Crystal record: W3NbSe5Te3 (P3m1)

This crystal was built from W3MoSe5Te3 (P3m1; itself made from WSe2 by substitution) by replacing Mo by Nb.

Structure relaxed by rev-vdW-DF2 in the program VASP.

Computing times, on virtual CPUs of a shared server
Method | k-points | One run
rev-vdW-DF2 (VASP) | 11×11×1 | 7.3 min on 16 CPUs
LAK (VASP) | 11×11×1 | 28 min on 2 CPUs
One run is the wall time to compute the 12-atom cell from scratch, at fixed geometry with those k-points, plus any analysis of its bands, orbitals and charges, which differs between methods.

The density of states is a broadened average over interpolated bands, and can be 20% or more from the value at the Fermi level itself. The orbitals' densities at the program's own Fermi level add up to more than the rev-vdW-DF2 density of states. Two such values in three are over 10% too low, and some by half.

data_W3NbSe5Te3
_symmetry_space_group_name_H-M 'P3m1'
_symmetry_Int_Tables_number 156
_cell_length_a 3.417
_cell_length_b 3.417
_cell_length_c 26.915
_cell_angle_alpha 90
_cell_angle_beta 90
_cell_angle_gamma 120
loop_
_atom_site_label
_atom_site_fract_x
_atom_site_fract_y
_atom_site_fract_z
Se1 0.6667 0.3333 0.5595
Se2 0.6667 0.3333 0.6818
Se3 0.6667 0.3333 0.0651
Se4 0.6667 0.3333 0.1875
Se5 0.3333 0.6667 0.4453
Nb1 0.6667 0.3333 0.3835
Te1 0.3333 0.6667 0.8038
Te2 0.3333 0.6667 0.9429
Te3 0.3333 0.6667 0.3103
W1 0.3333 0.6667 0.6206
W2 0.6667 0.3333 0.8734
W3 0.3333 0.6667 0.1262

Property | rev-vdW-DF2
Formation energy (eV/atom) | −0.415
Volume per atom (Å³) | 22.68
Density of states within 0.4 eV of E_F (states/eV per atom) | 0.30

It has no band gap in rev-vdW-DF2.